Relaxed structures: BaCu2Te2

Films of BaCu2Te2 with (010) faces were cut to different thicknesses. Each has the bulk's composition, and bare surfaces. The in-plane lattice was held at the bulk's, and all atoms relaxed.

BaCu2Te2 (Pnma), relaxed in HSE06:
{"group": "Pnma", "cell": {"a": 10.233, "b": 4.469, "c": 11.486}, "sites": [["Ba", "4c", 0.2424, 0.25, 0.8215], ["Cu", "4c", 0.0553, 0.25, 0.1101], ["Cu", "4c", 0.077, 0.25, 0.5455], ["Te", "4c", 0.0207, 0.75, 0.6699], ["Te", "4c", 0.1618, 0.75, 0.0372]]}

BaCu2Te2 (Pnma), relaxed in PBEsol:
{"group": "Pnma", "cell": {"a": 9.925, "b": 4.387, "c": 11.312}, "sites": [["Ba", "4c", 0.2452, 0.25, 0.8229], ["Cu", "4c", 0.0538, 0.25, 0.1141], ["Cu", "4c", 0.0753, 0.25, 0.5426], ["Te", "4c", 0.0282, 0.75, 0.6694], ["Te", "4c", 0.1593, 0.75, 0.0377]]}

BaCu2Te2 (Pnma), relaxed in r2SCAN+D4:
{"group": "Pnma", "cell": {"a": 10.069, "b": 4.429, "c": 11.437}, "sites": [["Ba", "4c", 0.2417, 0.25, 0.8227], ["Cu", "4c", 0.0544, 0.25, 0.1129], ["Cu", "4c", 0.0758, 0.25, 0.5444], ["Te", "4c", 0.0227, 0.75, 0.6692], ["Te", "4c", 0.16, 0.75, 0.0387]]}

The (010) surface of BaCu2Te2 (Pnma), 4.4 Å film, relaxed in HSE06:
20
Lattice="11.4877 0 0 0 10.23 0 0 0 15.1935" pbc="T T F"
Te 0.334 1.592 6.069
Te 5.409 6.707 6.069
Te 7.732 0.191 6.49
Te 9.499 5.306 6.49
Ba 3.482 2.57 6.768
Ba 2.262 7.685 6.768
Cu 0.27 4.016 6.999
Cu 5.474 9.131 6.999
Cu 6.994 4.893 7.167
Cu 10.237 10.008 7.167
Cu 1.25 0.222 8.026
Cu 4.494 5.337 8.026
Cu 6.014 1.099 8.195
Cu 11.218 6.214 8.195
Ba 9.226 2.545 8.425
Ba 8.006 7.66 8.425
Te 1.988 4.924 8.703
Te 3.756 10.039 8.703
Te 6.078 3.523 9.125
Te 11.153 8.638 9.125

The (010) surface of BaCu2Te2 (Pnma), 4.4 Å film, relaxed in PBEsol:
20
Lattice="11.3123 0 0 0 9.9255 0 0 0 15.1935" pbc="T T F"
Te 0.288 1.553 6.036
Te 5.368 6.516 6.036
Te 7.644 0.188 6.482
Te 9.325 5.151 6.482
Ba 3.445 2.486 6.696
Ba 2.211 7.449 6.696
Cu 0.258 3.893 7.053
Cu 5.399 8.856 7.053
Cu 6.885 4.77 7.254
Cu 10.083 9.733 7.254
Cu 1.229 0.193 7.939
Cu 4.427 5.156 7.939
Cu 5.914 1.069 8.14
Cu 11.055 6.032 8.14
Ba 9.101 2.476 8.498
Ba 7.868 7.439 8.498
Te 1.987 4.775 8.711
Te 3.669 9.737 8.711
Te 5.944 3.409 9.158
Te 11.024 8.372 9.158

The (010) surface of BaCu2Te2 (Pnma), 4.4 Å film, relaxed in r2SCAN:
20
Lattice="11.4776 0 0 0 10.133 0 0 0 15.1935" pbc="T T F"
Te 0.3 1.6 6.056
Te 5.439 6.666 6.056
Te 7.756 0.185 6.506
Te 9.46 5.252 6.506
Ba 3.496 2.544 6.682
Ba 2.243 7.611 6.682
Cu 0.25 3.987 7.049
Cu 5.488 9.054 7.049
Cu 6.972 4.875 7.241
Cu 10.244 9.941 7.241
Cu 1.233 0.192 7.952
Cu 4.505 5.258 7.952
Cu 5.989 1.079 8.145
Cu 11.227 6.146 8.145
Ba 9.235 2.522 8.512
Ba 7.982 7.589 8.512
Te 2.018 4.881 8.687
Te 3.721 9.948 8.687
Te 6.038 3.467 9.137
Te 11.178 8.533 9.137

The (010) surface of BaCu2Te2 (Pnma), 6.6 Å film, relaxed in HSE06:
30
Lattice="11.4877 0 0 0 10.23 0 0 0 17.3871" pbc="T T F"
Te 0.602 1.459 6.257
Te 5.142 6.574 6.257
Te 7.642 0.205 6.363
Te 9.59 5.32 6.363
Ba 3.665 2.893 6.543
Ba 2.079 8.008 6.543
Cu 7.125 4.933 6.865
Cu 10.106 10.048 6.865
Cu 0.181 3.926 6.986
Cu 5.563 9.041 6.986
Cu 6.513 0.586 8.694
Cu 1.094 0.7 8.694
Ba 9.273 2.497 8.694
Te 6.1 3.389 8.694
Te 1.943 5.003 8.694
Cu 10.719 5.701 8.694
Cu 4.65 5.815 8.694
Ba 7.959 7.612 8.694
Te 11.131 8.504 8.694
Te 3.801 10.118 8.694
Cu 0.181 3.926 10.401
Cu 5.563 9.041 10.401
Cu 7.125 4.933 10.522
Cu 10.106 10.048 10.522
Ba 3.665 2.893 10.844
Ba 2.079 8.008 10.844
Te 7.642 0.205 11.024
Te 9.59 5.32 11.024
Te 0.602 1.459 11.13
Te 5.142 6.574 11.13

The (010) surface of BaCu2Te2 (Pnma), 6.6 Å film, relaxed in PBEsol:
30
Lattice="11.3123 0 0 0 9.9255 0 0 0 17.3871" pbc="T T F"
Te 0.566 1.422 6.29
Te 5.09 6.384 6.29
Te 7.562 0.143 6.378
Te 9.406 5.106 6.378
Ba 3.591 2.928 6.522
Ba 2.066 7.891 6.522
Cu 6.993 4.772 7.022
Cu 9.976 9.735 7.022
Cu 0.213 3.822 7.146
Cu 5.443 8.785 7.146
Te 3.678 0.004 8.694
Cu 6.467 0.518 8.694
Cu 0.94 0.617 8.694
Ba 9.133 2.415 8.694
Te 5.982 3.155 8.694
Te 1.978 4.967 8.694
Cu 10.501 5.48 8.694
Cu 4.716 5.58 8.694
Ba 7.836 7.378 8.694
Te 10.986 8.118 8.694
Cu 0.213 3.822 10.241
Cu 5.443 8.785 10.241
Cu 6.993 4.772 10.366
Cu 9.976 9.735 10.366
Ba 3.591 2.928 10.865
Ba 2.066 7.891 10.865
Te 7.562 0.143 11.009
Te 9.406 5.106 11.009
Te 0.566 1.422 11.097
Te 5.09 6.384 11.097

The (010) surface of BaCu2Te2 (Pnma), 6.6 Å film, relaxed in r2SCAN:
30
Lattice="11.4776 0 0 0 10.133 0 0 0 17.3871" pbc="T T F"
Te 0.564 1.469 6.278
Te 5.175 6.536 6.278
Te 7.67 0.157 6.367
Te 9.547 5.223 6.367
Ba 3.653 2.927 6.504
Ba 2.085 7.994 6.504
Cu 7.103 4.889 6.979
Cu 10.113 9.956 6.979
Cu 0.186 3.909 7.115
Cu 5.553 8.975 7.115
Cu 6.535 0.524 8.694
Cu 0.958 0.658 8.694
Ba 9.255 2.463 8.694
Te 6.08 3.278 8.694
Te 1.986 5.013 8.694
Cu 10.681 5.591 8.694
Cu 4.781 5.724 8.694
Ba 7.961 7.529 8.694
Te 11.137 8.344 8.694
Te 3.753 10.08 8.694
Cu 0.186 3.909 10.272
Cu 5.553 8.975 10.272
Cu 7.103 4.889 10.408
Cu 10.113 9.956 10.408
Ba 3.653 2.927 10.883
Ba 2.085 7.994 10.883
Te 7.67 0.157 11.02
Te 9.547 5.223 11.02
Te 0.564 1.469 11.109
Te 5.175 6.536 11.109

The (010) surface of BaCu2Te2 (Pnma), 8.8 Å film, relaxed in HSE06:
40
Lattice="11.4877 0 0 0 10.23 0 0 0 19.5806" pbc="T T F"
Te 0.537 1.458 6.111
Te 5.207 6.573 6.111
Te 7.657 0.197 6.456
Te 9.574 5.312 6.456
Ba 3.688 2.694 6.626
Ba 2.056 7.809 6.626
Cu 0.239 3.932 6.895
Cu 7.063 4.879 6.94
Cu 5.505 9.047 6.895
Cu 10.168 9.994 6.94
Cu 1.125 0.585 8.483
Ba 9.313 2.487 8.503
Cu 4.619 5.7 8.483
Ba 7.918 7.602 8.503
Te 1.985 4.941 8.595
Te 3.759 10.056 8.595
Cu 6.339 0.66 8.713
Cu 10.893 5.775 8.713
Te 6.11 3.388 8.849
Te 11.122 8.503 8.849
Te 0.366 1.727 10.732
Te 5.378 6.842 10.732
Cu 0.595 4.455 10.868
Cu 5.149 9.57 10.868
Te 7.729 0.174 10.986
Te 9.503 5.289 10.986
Ba 3.569 2.628 11.077
Cu 6.869 4.53 11.098
Ba 2.174 7.743 11.077
Cu 10.363 9.645 11.098
Cu 1.32 0.236 12.641
Cu 4.424 5.351 12.641
Cu 5.983 1.183 12.685
Cu 11.249 6.298 12.685
Ba 9.432 2.421 12.955
Ba 7.799 7.536 12.955
Te 1.914 4.918 13.125
Te 3.83 10.033 13.125
Te 6.281 3.657 13.469
Te 10.95 8.772 13.469

The (010) surface of BaCu2Te2 (Pnma), 8.8 Å film, relaxed in PBEsol:
40
Lattice="11.3123 0 0 0 9.9255 0 0 0 19.5806" pbc="T T F"
Te 0.515 1.42 6.141
Te 5.142 6.383 6.141
Te 7.53 0.227 6.477
Te 9.438 5.19 6.477
Ba 3.674 2.624 6.641
Ba 1.982 7.587 6.641
Cu 0.246 3.837 6.993
Cu 6.973 4.755 7.016
Cu 5.41 8.799 6.993
Cu 9.995 9.718 7.016
Cu 1.099 0.558 8.47
Ba 9.194 2.421 8.548
Cu 4.557 5.521 8.47
Ba 7.774 7.383 8.548
Te 1.985 4.787 8.636
Te 3.671 9.75 8.636
Cu 6.229 0.611 8.741
Cu 10.74 5.574 8.741
Te 6.039 3.291 8.886
Te 10.929 8.254 8.886
Te 0.383 1.672 10.695
Te 5.273 6.635 10.695
Cu 0.572 4.351 10.84
Cu 5.084 9.314 10.84
Te 7.641 0.176 10.945
Te 9.328 5.139 10.945
Ba 3.538 2.542 11.032
Ba 2.118 7.505 11.032
Cu 6.755 4.404 11.111
Cu 10.213 9.367 11.111
Cu 1.317 0.208 12.564
Cu 5.903 1.126 12.588
Cu 4.339 5.171 12.564
Cu 11.066 6.089 12.588
Ba 9.33 2.339 12.94
Ba 7.638 7.301 12.94
Te 1.874 4.736 13.104
Te 3.782 9.699 13.104
Te 6.171 3.543 13.44
Te 10.798 8.505 13.44

The (010) surface of BaCu2Te2 (Pnma), 8.8 Å film, relaxed in r2SCAN:
40
Lattice="11.4776 0 0 0 10.133 0 0 0 19.5806" pbc="T T F"
Te 0.514 1.468 6.133
Te 5.225 6.535 6.133
Te 7.652 0.202 6.457
Te 9.565 5.269 6.457
Ba 3.715 2.694 6.59
Ba 2.023 7.76 6.59
Cu 0.232 3.92 6.982
Cu 7.068 4.859 6.995
Cu 5.507 8.986 6.982
Cu 10.149 9.926 6.995
Cu 1.089 0.575 8.475
Ba 9.313 2.459 8.532
Cu 4.649 5.642 8.475
Ba 7.903 7.525 8.532
Te 2.006 4.912 8.603
Te 3.733 9.978 8.603
Cu 6.327 0.605 8.734
Cu 10.89 5.671 8.734
Te 6.12 3.353 8.856
Te 11.096 8.42 8.856
Te 0.382 1.713 10.725
Te 5.357 6.78 10.725
Cu 0.588 4.462 10.847
Cu 5.151 9.528 10.847
Te 7.744 0.155 10.978
Ba 3.574 2.608 11.048
Te 9.472 5.221 10.978
Ba 2.164 7.674 11.048
Cu 6.828 4.491 11.105
Cu 10.388 9.558 11.105
Cu 1.329 0.207 12.585
Cu 5.971 1.147 12.599
Cu 4.41 5.274 12.585
Cu 11.246 6.213 12.599
Ba 9.454 2.373 12.991
Ba 7.762 7.439 12.991
Te 1.913 4.864 13.124
Te 3.826 9.931 13.124
Te 6.253 3.598 13.448
Te 10.963 8.665 13.448

The (010) surface of BaCu2Te2 (Pnma), 8.8 Å film, relaxed in r2SCAN+D4:
40
Lattice="11.436 0 0 0 10.0685 0 0 0 19.5806" pbc="T T F"
Te 0.522 1.44 6.138
Te 5.196 6.474 6.138
Te 7.61 0.207 6.452
Te 9.544 5.241 6.452
Ba 3.722 2.677 6.582
Ba 1.996 7.711 6.582
Cu 0.243 3.888 6.985
Cu 7.059 4.815 6.986
Cu 5.475 8.922 6.985
Cu 10.095 9.85 6.986
Cu 1.107 0.573 8.488
Ba 9.289 2.437 8.539
Cu 4.611 5.608 8.488
Ba 7.865 7.471 8.539
Te 2.003 4.875 8.612
Te 3.715 9.909 8.612
Cu 6.301 0.605 8.736
Cu 10.853 5.639 8.736
Te 6.105 3.334 8.855
Te 11.049 8.368 8.855
Te 0.387 1.701 10.726
Te 5.331 6.735 10.726
Cu 0.583 4.429 10.844
Cu 5.135 9.463 10.844
Te 7.721 0.16 10.969
Ba 3.571 2.597 11.042
Te 9.433 5.194 10.969
Ba 2.147 7.632 11.042
Cu 6.825 4.461 11.093
Cu 10.329 9.495 11.093
Cu 1.341 0.219 12.595
Cu 5.961 1.146 12.595
Cu 4.377 5.253 12.595
Cu 11.193 6.18 12.595
Ba 9.44 2.357 12.999
Ba 7.714 7.391 12.999
Te 1.892 4.828 13.128
Te 3.826 9.862 13.128
Te 6.24 3.594 13.442
Te 10.914 8.629 13.442
